Relaxed structures: MgGeS2

In MgGeS2, every S atom was replaced by O, Se or Te. Each began in the structure of MgGeS2, and the atoms and the lattice relaxed within its symmetry.

MgGeS2 (P63mc), relaxed in LDA (VASP):
{"group": "P6_3mc", "cell": {"a": 3.782, "c": 13.912}, "sites": [["Ge", "2b", "1/3", "2/3", 0.1757], ["Mg", "2b", "1/3", "2/3", 0.4054], ["S", "2b", "1/3", "2/3", 0.5826], ["S", "2b", "1/3", "2/3", 0.8362]]}

MgGeO2 (P63mc), unstable to distortion according to a learned potential, relaxed in rVV10 (our DFT code):
{"group": "P6_3mc", "cell": {"a": 3.279, "c": 12.187}, "sites": [["Ge", "2b", "1/3", "2/3", 0.1541], ["Mg", "2b", "1/3", "2/3", 0.4012], ["O", "2b", "1/3", "2/3", 0.5757], ["O", "2b", "1/3", "2/3", 0.869]]}

MgGeO2 (P63mc), unstable to distortion according to a learned potential, relaxed in LDA (VASP):
{"group": "P6_3mc", "cell": {"a": 3.198, "c": 11.799}, "sites": [["Ge", "2b", "1/3", "2/3", 0.1588], ["Mg", "2b", "1/3", "2/3", 0.4012], ["O", "2b", "1/3", "2/3", 0.5762], ["O", "2b", "1/3", "2/3", 0.8637]]}

MgGeSe2 (P63mc), relaxed in rVV10 (our DFT code):
{"group": "P6_3mc", "cell": {"a": 4.069, "c": 15.006}, "sites": [["Ge", "2b", "1/3", "2/3", 0.1733], ["Mg", "2b", "1/3", "2/3", 0.4049], ["Se", "2b", "1/3", "2/3", 0.5824], ["Se", "2b", "1/3", "2/3", 0.8394]]}

MgGeSe2 (P63mc), relaxed in LDA (VASP):
{"group": "P6_3mc", "cell": {"a": 3.95, "c": 14.543}, "sites": [["Ge", "2b", "1/3", "2/3", 0.1773], ["Mg", "2b", "1/3", "2/3", 0.4056], ["Se", "2b", "1/3", "2/3", 0.5837], ["Se", "2b", "1/3", "2/3", 0.8334]]}

MgGeTe2 (P63mc), relaxed in rVV10 (our DFT code):
{"group": "P6_3mc", "cell": {"a": 4.365, "c": 16.095}, "sites": [["Ge", "2b", "1/3", "2/3", 0.1752], ["Mg", "2b", "1/3", "2/3", 0.4053], ["Te", "2b", "1/3", "2/3", 0.5842], ["Te", "2b", "1/3", "2/3", 0.8353]]}

MgGeTe2 (P63mc), relaxed in LDA (VASP):
{"group": "P6_3mc", "cell": {"a": 4.228, "c": 15.634}, "sites": [["Ge", "2b", "1/3", "2/3", 0.1794], ["Mg", "2b", "1/3", "2/3", 0.4061], ["Te", "2b", "1/3", "2/3", 0.5854], ["Te", "2b", "1/3", "2/3", 0.8291]]}

MgGeSe2 (P63mc), held on the lattice of MgGeS2, relaxed in r2SCAN+rVV10 (our DFT code):
{"group": "P6_3mc", "cell": {"a": 3.834, "c": 14.205}, "sites": [["Ge", "2b", "1/3", "2/3", 0.1791], ["Mg", "2b", "1/3", "2/3", 0.4067], ["Se", "2b", "1/3", "2/3", 0.5821], ["Se", "2b", "1/3", "2/3", 0.832]]}

MgGeSe2 (P63mc), held on the lattice of MgGeS2, relaxed in rVV10 (our DFT code):
{"group": "P6_3mc", "cell": {"a": 3.886, "c": 14.334}, "sites": [["Ge", "2b", "1/3", "2/3", 0.179], ["Mg", "2b", "1/3", "2/3", 0.4068], ["Se", "2b", "1/3", "2/3", 0.5815], ["Se", "2b", "1/3", "2/3", 0.8327]]}

MgGeSe2 (P63mc), held on the lattice of MgGeS2, relaxed in LDA (VASP):
{"group": "P6_3mc", "cell": {"a": 3.782, "c": 13.909}, "sites": [["Ge", "2b", "1/3", "2/3", 0.1821], ["Mg", "2b", "1/3", "2/3", 0.4073], ["Se", "2b", "1/3", "2/3", 0.5826], ["Se", "2b", "1/3", "2/3", 0.828]]}
